Li2TlAlSe4 (I-4)

The starting structure is a calculated one from the Open Quantum Materials Database.

r2SCAN: meta-GGA DFT (our DFT code), gave the structure
HSE06: hybrid DFT (VASP), at the r2SCAN geometry
PBEsol: plane-wave DFT (our DFT code), relaxed for itself
PET-OMAD-S: machine-learned potential, relaxed for itself

Computing times, on virtual CPUs of a shared AMD EPYC server
Method | k-points | One run
r2SCAN (our DFT code) | 6×6×6 | 77 s on 1 CPU
PBEsol (our DFT code) | 6×6×6 | 55 s on 1 CPU
MN15-L (VASP) | 6×6×6 | not given
MS2 (GPAW) | 6×6×6 | not given
HSE06 (VASP) | 3×3×3 | not given
DD-PBE0 (our DFT code) | 3×3×3 | 53 s on 1 CPU
PET-OMAD-S | n/a | under 1 s on 1 CPU
One run is the wall time to compute the 8-atom cell from scratch, at fixed geometry with those k-points, plus any analysis of its bands, orbitals and charges, which differs between methods. One run of DD-PBE0 (our DFT code) leaves out the run for its permittivity.

Spin-orbit coupling is left out of the properties listed below, though the crystal holds Tl.

Property | r2SCAN | HSE06 | PBEsol | PET-OMAD-S
Band gap (eV) | 1.92 | 2.42 | 1.53 | n/a
Formation energy (eV/atom) | −1.006 | n/a | −0.826 | −0.821
Volume per atom (Å³) | 25.22 | n/a | 24.77 | 24.76
Mean static permittivity | 9.7 | n/a | 10.5 | n/a
Bulk modulus (GPa) | n/a | n/a | 34 | 34
Harmonic-mean electron mass (m_e) | 0.326 | n/a | 0.258 | n/a
Harmonic-mean hole mass (m_e) | 0.54 | n/a | 0.48 | n/a
Long-wavelength refractive index | 2.42 | n/a | 2.58 | n/a
Shear modulus (GPa) | n/a | n/a | 14 | 14

In r2SCAN the gap is direct; the valence edge is mainly Se p; the conduction edge is mainly Se p and Tl s.

At 0 K, r2SCAN finds no imaginary vibration at the zone centre.

The crystal is tetragonal (I-4). Its primitive cell in POSCAR format:
Li2TlAlSe4
1.0
2.9735 -2.9735 5.7047
-2.9735 2.9735 5.7047
-2.9735 -2.9735 -5.7047
Li Al Se Tl
2 1 4 1
Direct
0 0 0
0.25 0.75 0.5
0.75 0.25 0.5
0.6379 0.118 0.0249
0.882 0.9069 0.5199
0.0931 0.613 0.9751
0.387 0.3621 0.4801
0.5 0.5 0

Li has 4 Se at 2.54 to 2.57 Å; Al has 4 Se at 2.39 Å; Tl has 4 Se at 2.67 Å.